Relaxed structures: SnSSe

A uniaxial stress strained SnSSe along [010]. Positive strain is tensile. Indices refer to the conventional cell of the ordered crystal (C2/m). On the hexagonal axes of the simpler crystal in which S and Se aren't told apart, [010] is of the type <11-20>. The atoms and the rest of the lattice relaxed, so that the only stress is the imposed one.

SnSSe (C2/m), -2% uniaxial strain along [010], relaxed in PBE+D3(BJ) (GPAW):
{"group": "C2/m", "cell": {"a": 13.524, "b": 3.677, "c": 6.508, "beta": 117.71}, "sites": [["S", "4i", 0.1219, 0, 0.7868], ["Se", "4i", 0.1362, 0.5, 0.2984], ["Sn", "2a", 0, 0, 0], ["Sn", "2d", 0, 0.5, 0.5]]}

SnSSe (C2/m), -1% uniaxial strain along [010], relaxed in PBE+D3(BJ) (GPAW):
{"group": "C2/m", "cell": {"a": 13.495, "b": 3.714, "c": 6.494, "beta": 117.83}, "sites": [["S", "4i", 0.1219, 0, 0.7868], ["Se", "4i", 0.1362, 0.5, 0.2984], ["Sn", "2a", 0, 0, 0], ["Sn", "2d", 0, 0.5, 0.5]]}

SnSSe (C2/m), +1% uniaxial strain along [010], relaxed in PBE+D3(BJ) (GPAW):
{"group": "C2/m", "cell": {"a": 13.416, "b": 3.789, "c": 6.467, "beta": 118.06}, "sites": [["S", "4i", 0.1221, 0, 0.787], ["Se", "4i", 0.1364, 0.5, 0.2986], ["Sn", "2a", 0, 0, 0], ["Sn", "2d", 0, 0.5, 0.5]]}

SnSSe (C2/m), +2% uniaxial strain along [010], relaxed in PBE+D3(BJ) (GPAW):
{"group": "C2/m", "cell": {"a": 13.368, "b": 3.827, "c": 6.453, "beta": 118.15}, "sites": [["S", "4i", 0.1222, 0, 0.7871], ["Se", "4i", 0.1366, 0.5, 0.2986], ["Sn", "2a", 0, 0, 0], ["Sn", "2d", 0, 0.5, 0.5]]}

SnSSe (C2/m), +2% uniaxial strain along [010], other dimensions held, relaxed in PBE+D3(BJ) (GPAW):
{"group": "C2/m", "cell": {"a": 13.457, "b": 3.827, "c": 6.481, "beta": 117.95}, "sites": [["S", "4i", 0.121, 0, 0.7857], ["Se", "4i", 0.1354, 0.5, 0.2973], ["Sn", "2a", 0, 0, 0], ["Sn", "2d", 0, 0.5, 0.5]]}
